Relaxed structures: Si8CGe7

In Si8CGe7, one Si atom in 16 (site 3 of 8) was replaced by Al, Ga or Sn. All runs used one cell of 32 atoms, in which the atoms and the lattice relaxed.

Si8CGe7 (Pm), relaxed in r2SCAN:
{"group": "Pm", "cell": {"a": 6.626, "b": 3.826, "c": 12.668, "beta": 99.97}, "sites": [["C", "1a", 0.8036, 0, 0.4341], ["Ge", "1a", 0.055, 0, 0.1952], ["Ge", "1a", 0.3125, 0, 0.9371], ["Ge", "1a", 0.5686, 0, 0.6794], ["Ge", "1b", 0.0511, 0.5, 0.6769], ["Ge", "1b", 0.317, 0.5, 0.4374], ["Ge", "1b", 0.5732, 0.5, 0.1989], ["Ge", "1b", 0.8129, 0.5, 0.9385], ["Si", "1a", 0.2481, 0, 0.7405], ["Si", "1a", 0.5384, 0, 0.4885], ["Si", "1a", 0.7556, 0, 0.2781], ["Si", "1a", 0.9983, 0, 0.0044], ["Si", "1b", 0.2506, 0.5, 0.2503], ["Si", "1b", 0.5051, 0.5, 0.0058], ["Si", "1b", 0.7494, 0.5, 0.7504], ["Si", "1b", 0.9607, 0.5, 0.4844]]}

Si8CGe7 (Pm), relaxed in PBEsol:
{"group": "Pm", "cell": {"a": 6.61, "b": 3.819, "c": 12.659, "beta": 100.03}, "sites": [["C", "1a", 0.8056, 0, 0.4349], ["Ge", "1a", 0.0548, 0, 0.1956], ["Ge", "1a", 0.3123, 0, 0.9363], ["Ge", "1a", 0.5683, 0, 0.6787], ["Ge", "1b", 0.0498, 0.5, 0.6754], ["Ge", "1b", 0.3161, 0.5, 0.4386], ["Ge", "1b", 0.5747, 0.5, 0.1993], ["Ge", "1b", 0.8129, 0.5, 0.9385], ["Si", "1a", 0.2474, 0, 0.7397], ["Si", "1a", 0.5402, 0, 0.488], ["Si", "1a", 0.7566, 0, 0.2795], ["Si", "1a", 0.9989, 0, 0.005], ["Si", "1b", 0.2517, 0.5, 0.2511], ["Si", "1b", 0.5052, 0.5, 0.0063], ["Si", "1b", 0.7493, 0.5, 0.7505], ["Si", "1b", 0.9561, 0.5, 0.4827]]}

Si8CGe7 (Pm), relaxed in r2SCAN+D3(BJ):
{"group": "Pm", "cell": {"a": 6.601, "b": 3.814, "c": 12.621, "beta": 99.97}, "sites": [["C", "1b", 0.8033, 0.5, 0.434], ["Ge", "1a", 0.0514, 0, 0.6771], ["Ge", "1a", 0.3171, 0, 0.4375], ["Ge", "1a", 0.5732, 0, 0.1988], ["Ge", "1a", 0.8129, 0, 0.9385], ["Ge", "1b", 0.0547, 0.5, 0.1951], ["Ge", "1b", 0.3126, 0.5, 0.9371], ["Ge", "1b", 0.5685, 0.5, 0.6794], ["Si", "1a", 0.2504, 0, 0.2502], ["Si", "1a", 0.505, 0, 0.0058], ["Si", "1a", 0.7492, 0, 0.7504], ["Si", "1a", 0.9619, 0, 0.4847], ["Si", "1b", 0.2483, 0.5, 0.7407], ["Si", "1b", 0.5381, 0.5, 0.4885], ["Si", "1b", 0.7553, 0.5, 0.2779], ["Si", "1b", 0.9983, 0.5, 0.0044]]}

Si8CGe7 (Pm), relaxed in HSE06:
{"group": "Pm", "cell": {"a": 6.631, "b": 3.824, "c": 12.678, "beta": 99.96}, "sites": [["C", "1a", 0.8044, 0, 0.4343], ["Ge", "1a", 0.0543, 0, 0.1952], ["Ge", "1a", 0.3125, 0, 0.9371], ["Ge", "1a", 0.5684, 0, 0.6791], ["Ge", "1b", 0.0506, 0.5, 0.677], ["Ge", "1b", 0.3173, 0.5, 0.437], ["Ge", "1b", 0.5733, 0.5, 0.1993], ["Ge", "1b", 0.8127, 0.5, 0.9385], ["Si", "1a", 0.2481, 0, 0.7405], ["Si", "1a", 0.5394, 0, 0.4882], ["Si", "1a", 0.7557, 0, 0.2787], ["Si", "1a", 0.9982, 0, 0.0044], ["Si", "1b", 0.2502, 0.5, 0.25], ["Si", "1b", 0.5052, 0.5, 0.006], ["Si", "1b", 0.7489, 0.5, 0.7504], ["Si", "1b", 0.9606, 0.5, 0.4844]]}

Al substituting for Si (site 3 of 8) in Si8CGe7 (Pm), 1 in 16, relaxed in r2SCAN:
32
Lattice="-6.6364 3.822 -0.0023 6.6364 3.822 0.0023 2.2077 -3.822 -12.5538" pbc="T T T"
Ge 3.316 -1.911 -11.842
Ge -0.006 0.001 -11.758
Ge 6.63 -0.001 -11.755
Ge 3.31 1.911 -11.776
Al 3.332 -1.911 -9.462
Si 3.324 1.911 -9.413
Si -0.018 -0.02 -9.287
Si -0.018 3.842 -9.287
Ge 1.153 -1.911 -8.469
Ge -2.259 -0.023 -8.495
Ge 4.377 0.023 -8.493
Ge 1.15 1.911 -8.501
Si 4.139 0.015 -6.125
Si -5.326 1.911 -6.086
Si 1.328 1.911 -6.087
Si 4.139 3.807 -6.125
Ge -1.141 1.911 -5.488
Ge 5.505 1.911 -5.461
C 2.261 0.012 -5.444
C 2.261 3.81 -5.444
Si 2.237 0.003 -3.496
Si 2.237 3.819 -3.496
Si -1.112 1.911 -3.146
Si 5.527 1.911 -3.144
Ge 0.068 -0.006 -2.455
Ge -3.365 1.911 -2.496
Ge 3.283 1.911 -2.5
Ge 0.068 3.828 -2.455
Si 0.017 0.001 -0.074
Si -3.342 1.911 -0.076
Si 3.297 1.911 -0.093
Si 0.017 3.821 -0.074

Al substituting for Si (site 3 of 8) in Si8CGe7 (Pm), 1 in 16, relaxed in PBEsol:
32
Lattice="-6.6237 3.8127 0.0003 6.6237 3.8127 -0.0003 2.2085 -3.8127 -12.5449" pbc="T T T"
Ge 3.312 -1.906 -11.847
Ge 3.308 1.906 -11.766
Ge -0.003 0.001 -11.738
Ge 6.621 -0.001 -11.739
Al 3.331 -1.906 -9.471
Si 3.323 1.906 -9.407
Si -0.011 -0.021 -9.269
Si -0.011 3.834 -9.269
Ge -2.252 -0.02 -8.478
Ge 4.371 0.02 -8.478
Ge 1.157 1.906 -8.481
Ge 1.166 -1.906 -8.445
Si 4.121 0.014 -6.115
Si -5.289 1.906 -6.059
Si 1.349 1.906 -6.067
Si 4.121 3.799 -6.115
Ge -1.129 1.906 -5.493
Ge 5.505 1.906 -5.475
C 2.249 0.011 -5.448
C 2.249 3.802 -5.448
Si 2.231 0.003 -3.506
Si 2.231 3.81 -3.506
Si 5.512 1.906 -3.154
Si -1.112 1.906 -3.148
Ge 0.069 -0.008 -2.459
Ge -3.365 1.906 -2.495
Ge 3.27 1.906 -2.503
Ge 0.069 3.821 -2.459
Si 0.012 -0.003 -0.08
Si -3.336 1.906 -0.077
Si 3.294 1.906 -0.099
Si 0.012 3.816 -0.08

Al substituting for Si (site 3 of 8) in Si8CGe7 (Pm), 1 in 16, relaxed in HSE06:
32
Lattice="-6.6449 3.8123 -0.0045 6.6449 3.8123 0.0045 2.2065 -3.8123 -12.578" pbc="T T T"
Ge 3.32 -1.906 -11.872
Ge -0.008 0.001 -11.781
Ge 6.637 -0.001 -11.776
Ge 3.314 1.906 -11.798
Al 3.326 -1.906 -9.495
Si 3.324 1.906 -9.435
Si -0.021 -0.019 -9.307
Si -0.021 3.831 -9.307
Ge 1.156 -1.906 -8.481
Ge -2.261 -0.022 -8.5
Ge 4.383 0.022 -8.496
Ge 1.153 1.906 -8.514
Si 4.132 0.014 -6.13
Si -5.33 1.906 -6.096
Si 1.33 1.906 -6.096
Si 4.132 3.799 -6.13
C 2.256 0.008 -5.455
Ge -1.144 1.906 -5.49
Ge 5.51 1.906 -5.466
C 2.256 3.804 -5.455
Si 2.238 0.002 -3.509
Si 2.238 3.81 -3.509
Si -1.112 1.906 -3.148
Si 5.531 1.906 -3.15
Ge 0.071 -0.008 -2.46
Ge -3.368 1.906 -2.504
Ge 3.286 1.906 -2.508
Ge 0.071 3.821 -2.46
Si 0.016 -0.001 -0.078
Si -3.347 1.906 -0.08
Si 3.302 1.906 -0.099
Si 0.016 3.814 -0.078

Ga substituting for Si (site 3 of 8) in Si8CGe7 (Pm), 1 in 16, relaxed in r2SCAN:
32
Lattice="-6.6321 3.8199 -0.0021 6.6321 3.8199 0.0021 2.2067 -3.8199 -12.5341" pbc="T T T"
Ge 3.316 -1.91 -11.795
Ge 3.309 1.91 -11.758
Ge -0.005 0.001 -11.738
Ge 6.627 -0.001 -11.736
Ga 3.328 -1.91 -9.44
Si 3.323 1.91 -9.399
Si -0.017 -0.018 -9.274
Si -0.017 3.837 -9.274
Ge 1.162 -1.91 -8.467
Ge -2.264 -0.012 -8.493
Ge 4.368 0.012 -8.491
Ge 1.151 1.91 -8.488
Si 4.136 0.013 -6.12
Si -5.319 1.91 -6.079
Si 1.327 1.91 -6.078
Si 4.136 3.807 -6.12
Ge -1.14 1.91 -5.482
Ge 5.501 1.91 -5.46
C 2.259 0.011 -5.438
C 2.259 3.809 -5.438
Si 2.235 0.003 -3.49
Si 2.235 3.817 -3.49
Si -1.111 1.91 -3.142
Si 5.524 1.91 -3.137
Ge -3.363 1.91 -2.493
Ge 3.278 1.91 -2.493
Ge 0.068 -0.004 -2.449
Ge 0.068 3.824 -2.449
Si 0.019 0.004 -0.067
Si -3.34 1.91 -0.075
Si 3.293 1.91 -0.087
Si 0.019 3.816 -0.067

Ga substituting for Si (site 3 of 8) in Si8CGe7 (Pm), 1 in 16, relaxed in PBEsol:
32
Lattice="-6.6205 3.8107 0.0005 6.6205 3.8107 -0.0005 2.2078 -3.8107 -12.5239" pbc="T T T"
Ge 3.313 -1.905 -11.793
Ge -0.001 0.001 -11.719
Ge 6.619 -0.001 -11.719
Ge 3.307 1.905 -11.748
Ga 3.327 -1.905 -9.443
Si 3.324 1.905 -9.393
Si -0.01 -0.019 -9.256
Si -0.01 3.83 -9.256
Ge -2.257 -0.007 -8.476
Ge 4.363 0.007 -8.477
Ge 1.158 1.905 -8.468
Ge 1.175 -1.905 -8.443
Si 4.118 0.012 -6.11
Si -5.283 1.905 -6.053
Si 1.348 1.905 -6.058
Si 4.118 3.799 -6.11
Ge -1.128 1.905 -5.488
Ge 5.502 1.905 -5.473
C 2.248 0.01 -5.441
C 2.248 3.801 -5.441
Si 2.229 0.003 -3.5
Si 2.229 3.808 -3.5
Si -1.113 1.905 -3.143
Si 5.509 1.905 -3.146
Ge 0.07 -0.005 -2.452
Ge -3.364 1.905 -2.491
Ge 3.266 1.905 -2.496
Ge 0.07 3.816 -2.452
Si 0.014 0.001 -0.073
Si -3.334 1.905 -0.077
Si 3.289 1.905 -0.092
Si 0.014 3.809 -0.073

Ga substituting for Si (site 3 of 8) in Si8CGe7 (Pm), 1 in 16, relaxed in r2SCAN+D3(BJ):
32
Lattice="-6.6068 3.8087 -0.0018 6.6068 3.8087 0.0018 2.1988 -3.8087 -12.4894" pbc="T T T"
Ge 3.304 -1.904 -11.752
Ge -0.005 0 -11.696
Ge 6.602 0 -11.694
Ge 3.296 1.904 -11.716
Ga 3.317 -1.904 -9.406
Si 3.312 1.904 -9.366
Si -0.018 -0.015 -9.244
Si -0.018 3.824 -9.244
Ge -2.255 -0.012 -8.463
Ge 4.352 0.012 -8.461
Ge 1.147 1.904 -8.459
Ge 1.155 -1.904 -8.443
Si 4.122 0.015 -6.098
Si -5.313 1.904 -6.066
Si 1.321 1.904 -6.058
Si 4.122 3.794 -6.098
Ge -1.136 1.904 -5.464
C 2.254 0.028 -5.416
Ge 5.479 1.904 -5.44
C 2.254 3.781 -5.416
Si 2.228 0.007 -3.474
Si 2.228 3.802 -3.474
Si -1.107 1.904 -3.13
Si 5.506 1.904 -3.124
Ge -3.353 1.904 -2.485
Ge 3.268 1.904 -2.478
Ge 0.07 -0.002 -2.439
Ge 0.07 3.811 -2.439
Si 0.019 0.004 -0.066
Si -3.327 1.904 -0.077
Si 3.282 1.904 -0.084
Si 0.019 3.805 -0.066

Ga substituting for Si (site 3 of 8) in Si8CGe7 (Pm), 1 in 16, relaxed in HSE06:
32
Lattice="-6.6409 3.8115 -0.004 6.6409 3.8115 0.004 2.2062 -3.8115 -12.562" pbc="T T T"
Ge 3.32 -1.906 -11.835
Ge -0.007 0.001 -11.765
Ge 6.634 -0.001 -11.761
Ge 3.313 1.906 -11.783
Ga 3.322 -1.906 -9.479
Si 3.325 1.906 -9.423
Si -0.02 -0.016 -9.296
Si -0.02 3.827 -9.296
Ge 1.161 -1.906 -8.478
Ge -2.265 -0.011 -8.499
Ge 4.376 0.011 -8.495
Ge 1.155 1.906 -8.504
Si 4.13 0.011 -6.126
Si -5.324 1.906 -6.09
Si 1.33 1.906 -6.089
Si 4.13 3.8 -6.126
Ge -1.142 1.906 -5.485
Ge 5.507 1.906 -5.465
C 2.255 0.008 -5.449
C 2.255 3.804 -5.449
Si 2.237 0.002 -3.504
Si 2.237 3.809 -3.504
Si -1.112 1.906 -3.144
Si 5.528 1.906 -3.145
Ge 0.072 -0.007 -2.455
Ge -3.366 1.906 -2.501
Ge 3.283 1.906 -2.503
Ge 0.072 3.818 -2.455
Si 0.017 0.001 -0.073
Si -3.344 1.906 -0.079
Si 3.299 1.906 -0.094
Si 0.017 3.811 -0.073

Sn substituting for Si (site 3 of 8) in Si8CGe7 (Pm), 1 in 16, relaxed in r2SCAN:
32
Lattice="-6.6652 3.8519 -0.0038 6.6652 3.8519 0.0038 2.2144 -3.8519 -12.576" pbc="T T T"
Ge 3.321 -1.926 -12.009
Ge -0.013 -0.005 -11.781
Ge 6.652 0.005 -11.778
Ge 3.33 1.926 -11.799
Sn 3.349 -1.926 -9.492
Si 3.323 1.926 -9.43
Si -0.015 -0.008 -9.298
Si -0.015 3.86 -9.298
Ge -2.231 -0.104 -8.479
Ge 4.434 0.104 -8.475
Ge 1.152 1.926 -8.498
Ge 1.065 -1.926 -8.444
Si 4.163 0.016 -6.109
Si -5.344 1.926 -6.066
Si 1.338 1.926 -6.079
Si 4.163 3.836 -6.109
Ge -1.15 1.926 -5.494
Ge 5.523 1.926 -5.466
C 2.275 0.012 -5.446
C 2.275 3.84 -5.446
Si 2.246 0.002 -3.492
Si 2.246 3.85 -3.492
Si 5.55 1.926 -3.155
Si -1.117 1.926 -3.148
Ge 0.057 -0.012 -2.476
Ge -3.38 1.926 -2.507
Ge 3.302 1.926 -2.517
Ge 0.057 3.864 -2.476
Si -3.354 1.926 -0.08
Si 3.34 1.926 -0.108
Si 6.669 3.824 -0.089
Si 0.004 3.88 -0.093

Sn substituting for Si (site 3 of 8) in Si8CGe7 (Pm), 1 in 16, relaxed in PBEsol:
32
Lattice="-6.6444 3.8441 0.0018 6.6444 3.8441 -0.0018 2.2182 -3.8441 -12.5645" pbc="T T T"
Ge 3.318 -1.922 -12.013
Ge -0.005 -0.007 -11.758
Ge 6.639 0.007 -11.76
Ge 3.33 1.922 -11.79
Sn 3.352 -1.922 -9.498
Si 3.312 1.922 -9.429
Si 0 -0.009 -9.279
Si 0 3.853 -9.279
Ge -2.216 -0.109 -8.455
Ge 4.429 0.109 -8.457
Ge 1.157 1.922 -8.463
Ge 1.082 -1.922 -8.406
Si 4.14 0.017 -6.096
Si 4.14 3.827 -6.096
Si -5.287 1.922 -6.021
Si 1.372 1.922 -6.045
C 2.26 0.019 -5.45
Ge -1.133 1.922 -5.503
Ge 5.523 1.922 -5.486
C 2.26 3.825 -5.45
Si 2.237 0.004 -3.506
Si 2.237 3.84 -3.506
Si -1.118 1.922 -3.153
Si 5.528 1.922 -3.171
Ge 0.057 -0.013 -2.482
Ge -3.38 1.922 -2.509
Ge 3.284 1.922 -2.521
Ge 0.057 3.857 -2.482
Si -3.343 1.922 -0.086
Si 3.336 1.922 -0.115
Si 6.641 3.811 -0.104
Si -0.003 3.877 -0.103

Sn substituting for Si (site 3 of 8) in Si8CGe7 (Pm), 1 in 16, relaxed in HSE06:
32
Lattice="-6.6701 3.8493 -0.0048 6.6701 3.8493 0.0048 2.2143 -3.8493 -12.5823" pbc="T T T"
Ge 3.321 -1.925 -12.015
Ge -0.015 -0.005 -11.786
Ge 6.655 0.005 -11.782
Ge 3.332 1.925 -11.802
Sn 3.355 -1.925 -9.499
Si 3.327 1.925 -9.433
Si -0.016 -0.008 -9.301
Si -0.016 3.858 -9.301
Ge 1.072 -1.925 -8.452
Ge -2.235 -0.101 -8.482
Ge 4.435 0.101 -8.477
Ge 1.154 1.925 -8.505
Si 4.159 0.014 -6.109
Si -5.347 1.925 -6.07
Si 1.337 1.925 -6.083
Si 4.159 3.835 -6.109
C 2.272 0.008 -5.45
Ge -1.154 1.925 -5.492
Ge 5.523 1.925 -5.465
C 2.272 3.841 -5.45
Si 2.248 0.001 -3.5
Si 2.248 3.848 -3.5
Si 5.555 1.925 -3.154
Si -1.116 1.925 -3.145
Ge 0.06 -0.012 -2.477
Ge -3.382 1.925 -2.511
Ge 3.304 1.925 -2.522
Ge 0.06 3.862 -2.477
Si -3.357 1.925 -0.081
Si 3.341 1.925 -0.109
Si 6.673 3.82 -0.087
Si 0.003 3.879 -0.092
